Relaxed structures: WMo2N3

Films of WMo2N3 with (11-20) faces were cut to different thicknesses. Each has the bulk's composition, and bare surfaces. The in-plane lattice was held at the bulk's, and all atoms relaxed.

The (11-20) surface of WMo2N3 (P-6m2), 4.3 Å film, relaxed in PBEsol (Quantum ESPRESSO):
18
Lattice="8.5276 0 0 0 4.9274 0 0 0 15.8478" pbc="T T F"
W 0 2.58 6.638
N 1.395 4.053 6.581
N 4.264 4.062 6.584
N 7.132 4.053 6.581
Mo 2.853 2.574 6.672
Mo 5.674 2.574 6.672
N 4.264 1.547 7.924
N 1.398 1.572 7.924
N 7.129 1.572 7.924
W 0 4.901 7.924
Mo 2.851 4.873 7.924
Mo 5.677 4.873 7.924
W 0 2.58 9.21
Mo 2.853 2.574 9.176
Mo 5.674 2.574 9.176
N 1.395 4.053 9.267
N 4.264 4.062 9.264
N 7.132 4.053 9.267

The (11-20) surface of WMo2N3 (P-6m2), 5.7 Å film, relaxed in PBEsol (Quantum ESPRESSO):
24
Lattice="8.5276 0 0 0 4.9274 0 0 0 17.2717" pbc="T T F"
N 4.264 4.044 6.579
N 1.404 4.051 6.58
N 7.124 4.051 6.58
W 0 2.576 6.666
Mo 2.848 2.575 6.698
Mo 5.68 2.575 6.698
N 1.399 1.609 7.906
N 4.264 1.598 7.901
N 7.129 1.609 7.906
W 0 4.92 7.872
Mo 2.851 4.905 7.875
Mo 5.676 4.905 7.875
Mo 2.851 2.441 9.396
Mo 5.676 2.441 9.396
W 0 2.457 9.4
N 1.399 4.073 9.366
N 4.264 4.062 9.371
N 7.129 4.073 9.366
W 0 0.112 10.605
Mo 2.848 0.111 10.574
Mo 5.68 0.111 10.574
N 1.404 1.587 10.692
N 4.264 1.581 10.693
N 7.124 1.587 10.692

The (11-20) surface of WMo2N3 (P-6m2), 7.1 Å film, relaxed in PBEsol (Quantum ESPRESSO):
30
Lattice="8.5276 0 0 0 4.9274 0 0 0 18.6956" pbc="T T F"
W 0 2.573 6.628
N 1.387 4.073 6.567
N 4.264 4.076 6.57
N 7.141 4.073 6.567
Mo 2.85 2.589 6.679
Mo 5.678 2.589 6.679
N 1.389 1.608 7.914
N 4.264 1.592 7.906
N 7.139 1.608 7.914
W 0 4.914 7.873
Mo 2.849 4.892 7.872
Mo 5.679 4.892 7.872
W 0 2.443 9.348
Mo 2.855 2.417 9.348
Mo 5.673 2.417 9.348
N 1.375 4.115 9.348
N 4.264 4.085 9.348
N 7.152 4.115 9.348
N 1.389 1.608 10.781
N 4.264 1.592 10.79
N 7.139 1.608 10.781
W 0 4.914 10.822
Mo 2.849 4.892 10.823
Mo 5.679 4.892 10.823
Mo 2.85 2.589 12.017
Mo 5.678 2.589 12.017
W 0 2.573 12.067
N 1.387 4.073 12.129
N 4.264 4.076 12.125
N 7.141 4.073 12.129

The (11-20) surface of WMo2N3 (P-6m2), 8.5 Å film, relaxed in PBEsol (Quantum ESPRESSO):
36
Lattice="8.5276 0 0 0 4.9274 0 0 0 20.1195" pbc="T T F"
W 0 2.585 6.645
N 1.392 4.091 6.557
N 4.264 4.081 6.573
N 7.135 4.091 6.557
Mo 2.852 2.583 6.7
Mo 5.676 2.583 6.7
N 1.386 1.605 7.902
N 4.264 1.572 7.888
N 7.142 1.605 7.902
W 0 4.914 7.861
Mo 2.846 4.886 7.852
Mo 5.681 4.886 7.852
Mo 2.856 2.438 9.34
Mo 5.672 2.438 9.34
W 0 2.458 9.344
N 1.384 4.111 9.36
N 4.264 4.093 9.369
N 7.144 4.111 9.36
N 1.384 1.647 10.759
N 4.264 1.629 10.75
N 7.144 1.647 10.759
W 0 4.921 10.776
Mo 2.856 4.902 10.779
Mo 5.672 4.902 10.779
N 4.264 4.036 12.231
N 1.386 4.068 12.218
N 7.142 4.068 12.218
W 0 2.45 12.258
Mo 2.846 2.422 12.267
Mo 5.681 2.422 12.267
Mo 2.852 0.119 13.419
Mo 5.676 0.119 13.419
W 0 0.122 13.474
N 4.264 1.618 13.547
N 1.392 1.627 13.562
N 7.135 1.627 13.562
